Relaxed structures: Rh3Ni5

In Rh3Ni5, every Rh atom was replaced by Co, Pt or Au. Each began in the structure of Rh3Ni5, and the atoms and the lattice relaxed within its symmetry.

Rh3Ni5 (I-4m2), spin-polarized, relaxed in HSE06 (doubtful):
{"group": "I-4m2", "cell": {"a": 3.644, "c": 14.962}, "sites": [["Ni", "2a", 0, 0, 0], ["Ni", "4e", 0, 0, 0.2503], ["Ni", "4f", 0, 0.5, 0.1259], ["Rh", "2b", 0, 0, 0.5], ["Rh", "4f", 0, 0.5, 0.6272]]}

Co3Ni5 (I-4m2), spin-polarized, relaxed in HSE06:
{"group": "I-4m2", "cell": {"a": 3.551, "c": 14.247}, "sites": [["Co", "2b", 0, 0, 0.5], ["Co", "4f", 0, 0.5, 0.626], ["Ni", "2a", 0, 0, 0], ["Ni", "4e", 0, 0, 0.2508], ["Ni", "4f", 0, 0.5, 0.1258]]}

Au3Ni5 (I-4m2), spin-polarized, relaxed in r2SCAN (doubtful):
{"group": "I-4m2", "cell": {"a": 3.708, "c": 15.354}, "sites": [["Au", "2b", 0, 0, 0.5], ["Au", "4f", 0, 0.5, 0.6318], ["Ni", "2a", 0, 0, 0], ["Ni", "4e", 0, 0, 0.2504], ["Ni", "4f", 0, 0.5, 0.1342]]}

Au3Ni5 (I-4m2), spin-polarized, relaxed in HSE06 (doubtful):
{"group": "I-4m2", "cell": {"a": 3.779, "c": 16.029}, "sites": [["Au", "2b", 0, 0, 0.5], ["Au", "4f", 0, 0.5, 0.6327], ["Ni", "2a", 0, 0, 0], ["Ni", "4e", 0, 0, 0.253], ["Ni", "4f", 0, 0.5, 0.1228]]}

Co3Ni5 (I-4m2), held on the lattice of Rh3Ni5, spin-polarized, relaxed in PBEsol:
{"group": "I-4m2", "cell": {"a": 3.588, "c": 14.514}, "sites": [["Co", "2b", 0, 0, 0.5], ["Co", "4f", 0, 0.5, 0.6218], ["Ni", "2a", 0, 0, 0], ["Ni", "4e", 0, 0, 0.2489], ["Ni", "4f", 0, 0.5, 0.1256]]}

Co3Ni5 (I-4m2), held on the lattice of Rh3Ni5, spin-polarized, relaxed in HSE06:
{"group": "I-4m2", "cell": {"a": 3.644, "c": 14.963}, "sites": [["Co", "2b", 0, 0, 0.5], ["Co", "4f", 0, 0.5, 0.6266], ["Ni", "2a", 0, 0, 0], ["Ni", "4e", 0, 0, 0.2528], ["Ni", "4f", 0, 0.5, 0.1247]]}
